Relaxed structures: ScFeO3

One point defect at a time was put into ScFeO3: Fe vacancy; Sc vacancy; Fe-on-Sc antisite. The perfect cell has 40 atoms. Its lattice was held, and the atoms relaxed.

ScFeO3 (R3c), spin-polarized, relaxed in PBE (VASP):
{"group": "R3c", "cell": {"a": 5.222, "c": 14.056}, "sites": [["Fe", "6a", 0, 0, 0.2213], ["O", "18b", 0.0414, 0.3537, 0.282], ["Sc", "6a", 0, 0, 0.0097]]}

A neutral Fe vacancy in ScFeO3 (R3c), 40-atom cell, spin-polarized, relaxed in PBE (VASP):
{"group": "R3", "cell": {"a": 10.443, "c": 14.056}, "sites": [["Fe", "3a", 0, 0, 0.7224], ["Fe", "9b", 0.1576, 0.8215, 0.0488], ["Fe", "9b", 0.1631, 0.8229, 0.5544], ["O", "9b", 0.0004, 0.1814, 0.4411], ["O", "9b", 0.0026, 0.6488, 0.1189], ["O", "9b", 0.003, 0.3199, 0.9433], ["O", "9b", 0.0122, 0.8543, 0.6125], ["O", "9b", 0.0139, 0.8293, 0.9544], ["O", "9b", 0.0302, 0.1795, 0.112], ["O", "9b", 0.1616, 0.6963, 0.9597], ["O", "9b", 0.1759, 0.4905, 0.4493], ["Sc", "3a", 0, 0, 0.0251], ["Sc", "3a", 0, 0, 0.5062], ["Sc", "9b", 0.1632, 0.3352, 0.3418], ["Sc", "9b", 0.1656, 0.3463, 0.8441]]}

A neutral Sc vacancy in ScFeO3 (R3c), 40-atom cell, spin-polarized, relaxed in PBE (VASP):
{"group": "R3", "cell": {"a": 10.443, "c": 14.056}, "sites": [["Fe", "3a", 0, 0, 0.2217], ["Fe", "3a", 0, 0, 0.702], ["Fe", "9b", 0.0025, 0.5002, 0.7234], ["Fe", "9b", 0.0272, 0.5144, 0.22], ["O", "9b", 0.0039, 0.3171, 0.9451], ["O", "9b", 0.005, 0.8546, 0.6237], ["O", "9b", 0.0065, 0.2099, 0.448], ["O", "9b", 0.0088, 0.1549, 0.1155], ["O", "9b", 0.0101, 0.8185, 0.9521], ["O", "9b", 0.0128, 0.6965, 0.4542], ["O", "9b", 0.158, 0.0117, 0.7722], ["O", "9b", 0.1787, 0.1536, 0.2835], ["Sc", "3a", 0, 0, 0.0066], ["Sc", "9b", 0.0038, 0.4989, 0.01], ["Sc", "9b", 0.0086, 0.5051, 0.5106]]}

A neutral Fe-on-Sc antisite in ScFeO3 (R3c), 40-atom cell, spin-polarized, relaxed in PBE (VASP):
{"group": "R3", "cell": {"a": 10.443, "c": 14.056}, "sites": [["Fe", "3a", 0, 0, 0.2221], ["Fe", "3a", 0, 0, 0.5066], ["Fe", "3a", 0, 0, 0.7174], ["Fe", "9b", 0.0019, 0.503, 0.222], ["Fe", "9b", 0.1688, 0.3377, 0.0559], ["O", "9b", 0.0058, 0.175, 0.4492], ["O", "9b", 0.0087, 0.8552, 0.6148], ["O", "9b", 0.0095, 0.8221, 0.949], ["O", "9b", 0.0096, 0.3232, 0.9486], ["O", "9b", 0.0099, 0.6549, 0.1155], ["O", "9b", 0.0121, 0.1586, 0.1155], ["O", "9b", 0.176, 0.4877, 0.4479], ["O", "9b", 0.1768, 0.6876, 0.9485], ["Sc", "3a", 0, 0, 0.0107], ["Sc", "9b", 0.0008, 0.4995, 0.51], ["Sc", "9b", 0.1669, 0.8328, 0.3427]]}
